Relaxed structures: CdO

Biaxial strain was applied to CdO in the (001) plane. Positive strain is tensile. The atoms and the rest of the lattice relaxed, so that the only stress is the imposed one.

CdO (Fm-3m), -1% biaxial strain in the (001) plane, relaxed in r2SCAN (VASP):
{"group": "I4/mmm", "cell": {"a": 3.307, "c": 4.773}, "sites": [["Cd", "2b", 0, 0, 0.5], ["O", "2a", 0, 0, 0]]}

CdO (Fm-3m), +1% biaxial strain in the (001) plane, relaxed in r2SCAN (VASP):
{"group": "I4/mmm", "cell": {"a": 3.374, "c": 4.679}, "sites": [["Cd", "2b", 0, 0, 0.5], ["O", "2a", 0, 0, 0]]}

CdO (Fm-3m), +2% biaxial strain in the (001) plane, relaxed in r2SCAN (VASP):
{"group": "I4/mmm", "cell": {"a": 3.407, "c": 4.636}, "sites": [["Cd", "2b", 0, 0, 0.5], ["O", "2a", 0, 0, 0]]}

CdO (Fm-3m), +2% biaxial strain in the (001) plane, other dimensions held, relaxed in r2SCAN (VASP):
{"group": "I4/mmm", "cell": {"a": 3.407, "c": 4.724}, "sites": [["Cd", "2b", 0, 0, 0.5], ["O", "2a", 0, 0, 0]]}
